Relaxed structures: Na2Re2AsP

One point defect at a time was put into strained Na2Re2AsP: Na vacancy (next to 1 As, 4 Na, 4 P and 4 Re); As vacancy; Re vacancy. The perfect cell has 24 atoms. Its lattice was held, and the atoms relaxed.

A neutral Na vacancy (next to 1 As, 4 Na, 4 P and 4 Re) in Na2Re2AsP (P4mm), under +3% of biaxial strain in the (001) plane, 24-atom cell, relaxed in PBE (VASP):
{"group": "I4mm", "cell": {"a": 8.171, "c": 14.059}, "sites": [["As", "2a", 0, 0, 0.144], ["As", "2a", 0, 0, 0.6453], ["As", "4b", 0, 0.5, 0.1455], ["Na", "2a", 0, 0, 0.4294], ["Na", "4b", 0, 0.5, 0.4278], ["Na", "8c", 0.2421, 0.2421, 0.0674], ["P", "8c", 0.2491, 0.2491, 0.8497], ["Re", "8d", 0, 0.2484, 0.2547], ["Re", "8d", 0, 0.2494, 0.7549]]}

A neutral As vacancy in Na2Re2AsP (P4mm), under +3% of biaxial strain in the (001) plane, 24-atom cell, relaxed in PBE (VASP):
23
Lattice="8.1708 0 0 0 -8.1708 0 -4.0854 4.0854 -7.0293" pbc="T T T"
Re -2.058 -3.61 -6.875
Re -2.058 -0.47 -6.875
As 2.028 -2.04 -5.552
As 2.028 2.045 -5.618
As -2.058 2.045 -5.544
Na -0.036 -4.046 -4.516
Na 4.091 -4.046 -4.516
Na -0.036 -0.034 -4.516
Na 4.091 -0.034 -4.516
Na 6.113 -2.04 -2.579
Na 2.028 -6.126 -2.512
Na 6.113 -6.126 -2.504
Na 2.028 -2.04 -2.445
P -0.019 -4.046 -1.358
P 4.074 -4.046 -1.358
P -0.019 -0.035 -1.358
P 4.074 -0.035 -1.358
Re 6.113 -4.067 -0.096
Re 0.067 -2.04 -0.075
Re 3.988 -2.04 -0.075
Re 6.113 -0.014 -0.096
Re 0.043 -6.126 -0.024
Re 4.012 -6.126 -0.024
